Relaxed structures: RbKAuP

In RbKAuP, every Rb atom was replaced by Na or Cs. Each began in the structure of RbKAuP, and the atoms and the lattice relaxed within its symmetry.

RbKAuP (Ama2), relaxed in LDA (VASP):
{"group": "Ama2", "cell": {"a": 6.047, "b": 7.388, "c": 9.769}, "sites": [["Au", "4a", 0, 0, 0.3246], ["K", "4b", 0.25, 0.3529, 0.1562], ["P", "4b", 0.25, 0.2514, 0.8308], ["Rb", "4b", 0.25, 0.3542, 0.4988]]}

RbKAuP (Ama2), relaxed in BEEF-vdW (VASP):
{"group": "Ama2", "cell": {"a": 6.589, "b": 7.542, "c": 10.204}, "sites": [["Au", "4a", 0, 0, 0.3255], ["K", "4b", 0.25, 0.3551, 0.1535], ["P", "4b", 0.25, 0.2609, 0.8308], ["Rb", "4b", 0.25, 0.3546, 0.5006]]}

NaKAuP (Ama2), unstable to distortion according to a learned potential, relaxed in PBEsol (our DFT code):
{"group": "Ama2", "cell": {"a": 5.983, "b": 7.128, "c": 9.224}, "sites": [["Au", "4a", 0, 0, 0.3326], ["K", "4b", 0.25, 0.351, 0.1534], ["Na", "4b", 0.25, 0.3554, 0.5059], ["P", "4b", 0.25, 0.24, 0.8185]]}

NaKAuP (Ama2), unstable to distortion according to a learned potential, relaxed in BEEF-vdW (VASP):
{"group": "Ama2", "cell": {"a": 6.323, "b": 7.165, "c": 9.376}, "sites": [["Au", "4a", 0, 0, 0.3319], ["K", "4b", 0.25, 0.3501, 0.1522], ["Na", "4b", 0.25, 0.3547, 0.5093], ["P", "4b", 0.25, 0.2427, 0.817]]}

NaKAuP (Ama2), unstable to distortion according to a learned potential, relaxed in LDA (SIESTA):
{"group": "Ama2", "cell": {"a": 5.862, "b": 7.033, "c": 9.023}, "sites": [["Au", "4a", 0, 0, 0.3334], ["K", "4b", 0.25, 0.3477, 0.1523], ["Na", "4b", 0.25, 0.3529, 0.5059], ["P", "4b", 0.25, 0.2316, 0.8188]]}

CsKAuP (Ama2), unstable to distortion according to a learned potential, relaxed in PBEsol (our DFT code):
{"group": "Ama2", "cell": {"a": 6.354, "b": 7.552, "c": 10.253}, "sites": [["Au", "4a", 0, 0, 0.3224], ["Cs", "4b", 0.25, 0.3535, 0.4975], ["K", "4b", 0.25, 0.3488, 0.1555], ["P", "4b", 0.25, 0.2647, 0.835]]}

CsKAuP (Ama2), unstable to distortion according to a learned potential, relaxed in LDA (VASP):
{"group": "Ama2", "cell": {"a": 6.181, "b": 7.492, "c": 10.085}, "sites": [["Au", "4a", 0, 0, 0.3214], ["Cs", "4b", 0.25, 0.3539, 0.4976], ["K", "4b", 0.25, 0.3483, 0.1566], ["P", "4b", 0.25, 0.2598, 0.8348]]}

CsKAuP (Ama2), unstable to distortion according to a learned potential, relaxed in BEEF-vdW (VASP):
{"group": "Ama2", "cell": {"a": 6.807, "b": 7.629, "c": 10.519}, "sites": [["Au", "4a", 0, 0, 0.3232], ["Cs", "4b", 0.25, 0.352, 0.4989], ["K", "4b", 0.25, 0.3523, 0.1531], ["P", "4b", 0.25, 0.2712, 0.8352]]}

CsKAuP (Ama2), held on the lattice of RbKAuP, relaxed in r2SCAN (our DFT code):
{"group": "Ama2", "cell": {"a": 6.327, "b": 7.495, "c": 10.037}, "sites": [["Au", "4a", 0, 0, 0.3224], ["Cs", "4b", 0.25, 0.354, 0.498], ["K", "4b", 0.25, 0.3529, 0.1554], ["P", "4b", 0.25, 0.2608, 0.8346]]}

CsKAuP (Ama2), held on the lattice of RbKAuP, relaxed in PBEsol (our DFT code):
{"group": "Ama2", "cell": {"a": 6.214, "b": 7.451, "c": 9.96}, "sites": [["Au", "4a", 0, 0, 0.3224], ["Cs", "4b", 0.25, 0.3549, 0.4984], ["K", "4b", 0.25, 0.3537, 0.1548], ["P", "4b", 0.25, 0.2581, 0.8349]]}

CsKAuP (Ama2), held on the lattice of RbKAuP, relaxed in BEEF-vdW (VASP):
{"group": "Ama2", "cell": {"a": 6.591, "b": 7.542, "c": 10.203}, "sites": [["Au", "4a", 0, 0, 0.3233], ["Cs", "4b", 0.25, 0.3534, 0.4994], ["K", "4b", 0.25, 0.356, 0.1529], ["P", "4b", 0.25, 0.263, 0.8349]]}

CsKAuP (Ama2), held on the lattice of RbKAuP, relaxed in LDA (SIESTA):
{"group": "Ama2", "cell": {"a": 6.04, "b": 7.352, "c": 9.75}, "sites": [["Au", "4a", 0, 0, 0.3212], ["Cs", "4b", 0.25, 0.3535, 0.4998], ["K", "4b", 0.25, 0.3546, 0.1546], ["P", "4b", 0.25, 0.2489, 0.8348]]}
